Computed properties of MoTi3Si2Ge2 (Pmm2)

MoTi3Si2Ge2 was derived from WTi3Si2Ge2 (Pmm2; itself made from TiSi by substitution) by replacing W by Mo.

How was it computed?
r2SCAN: meta-GGA DFT (VASP), gave the structure
PBEsol: plane-wave DFT (VASP), relaxed for itself
PET-OMAD-S: machine-learned potential, relaxed for itself
PBE: plane-wave DFT (GPAW), at the r2SCAN geometry

Computing times, on virtual CPUs of a shared server
Method | k-points | One run
r2SCAN (VASP) | 14×5×8 | not given
r2SCAN (GPAW) | 14×5×8 | 4.5 min on 8 CPUs
PBEsol (VASP) | 14×5×8 | not given
PBE (GPAW) | 14×5×8 | 5.7 min on 2 CPUs
PET-OMAD-S | n/a | under 1 s on 1 CPU
One run is the wall time to compute the 8-atom cell from scratch, at fixed geometry with those k-points, plus any analysis of its bands, orbitals and charges, which differs between methods.

The density of states is a broadened average over interpolated bands, and can be 20% or more from the value at the Fermi level itself.

What does the calculation predict?
Property | Method and value
Formation energy (eV/atom) | r2SCAN gives −0.368, PBEsol gives −0.462, PET-OMAD-S gives −0.462
Volume per atom (Å³) | r2SCAN gives 15.37, PBEsol gives 15.05, PET-OMAD-S gives 14.95
Bulk modulus (GPa) | PET-OMAD-S gives 144
Density of states at E_F (states/eV per atom) | r2SCAN gives 0.46, PBEsol gives 0.51, PBE gives 0.53

It has no band gap in r2SCAN, and the states at the Fermi level are mainly Ti d.

What is known of its stability?
At 0 K, PET-OMAD-S finds no imaginary vibration in a supercell of 64 atoms.

Where are the atoms?
The crystal is orthorhombic (Pmm2). Its primitive cell in extended XYZ format, in Å:
8
Lattice="3.0439 0 0 0 8.1899 0 0 0 4.9322" pbc="T T T"
Si 1.522 1.975 0.609
Si 1.522 6.215 0.609
Ti 0 4.095 4.837
Ti 1.522 4.095 2.291
Ti 1.522 0 2.351
Ge 0 6.138 3.097
Ge 0 2.051 3.097
Mo 0 0 4.84